Computed properties of Ta4VMn5 (P4/mmm)

The starting structure is a calculated one from the Alexandria database (agm003647959).

Method
Our DFT code relaxed the cell in r2SCAN, with our DFT code's soft PAW datasets, plane waves to 500 eV, Gaussian smearing of 0.1 eV. A copy was also relaxed with PBEsol (our DFT code) and the machine-learned potential PET-OMat-S.

Computing times, on virtual CPUs of a shared Intel Xeon server
Method | k-points | One run
r2SCAN (our DFT code) | 10×10×2 | 1.9 min on 1 CPU
r2SCAN (VASP) | 10×10×2 | not given
PBEsol (our DFT code) | 10×10×2 | 66 s on 1 CPU
MVS (VASP) | 10×10×2 | not given
r2SCAN+rVV10 (our DFT code) | 10×10×2 | 66 s on 1 CPU
HSE06 (our DFT code) | 10×10×2 | 63 s on 6 CPUs
PET-OMat-S | n/a | under 1 s on 1 CPU
One run is the wall time to compute the 10-atom cell from scratch, at fixed geometry with those k-points, plus any analysis of its bands, orbitals and charges, which differs between methods.

The properties listed below are for a state with no moment on Mn. The formation energy's elemental references include antiferromagnetic fcc Mn. The density of states is a broadened average over interpolated bands, and can be 20% or more from the value at the Fermi level itself.

Properties
Formation energy (eV/atom): r2SCAN gives −0.117, PBEsol gives −0.263, PET-OMat-S gives −0.271
Volume per atom (Å³): r2SCAN gives 13.65, PBEsol gives 13.39, PET-OMat-S gives 13.90
Bulk modulus (GPa): PBEsol gives 258, PET-OMat-S gives 226
Density of states at E_F (states/eV per atom): r2SCAN gives 0.24, PBEsol gives 0.31
Shear modulus (GPa): PBEsol gives 113, PET-OMat-S gives 103
Debye temperature from elasticity (K): PBEsol gives 413, PET-OMat-S gives 397

It has no band gap in r2SCAN. It has none in HSE06 either.

Stability
At 0 K, PBEsol finds no imaginary vibration at the zone centre.

Structure
data_Ta4VMn5
_symmetry_space_group_name_H-M 'P4/mmm'
_symmetry_Int_Tables_number 123
_cell_length_a 3.012
_cell_length_b 3.012
_cell_length_c 15.042
_cell_angle_alpha 90
_cell_angle_beta 90
_cell_angle_gamma 90
loop_
_atom_site_label
_atom_site_fract_x
_atom_site_fract_y
_atom_site_fract_z
V1 0 0 0
Mn1 0.5 0.5 0.5
Mn2 0.5 0.5 0.0929
Mn3 0.5 0.5 0.2966
Ta1 0 0 0.1947
Ta2 0 0 0.3982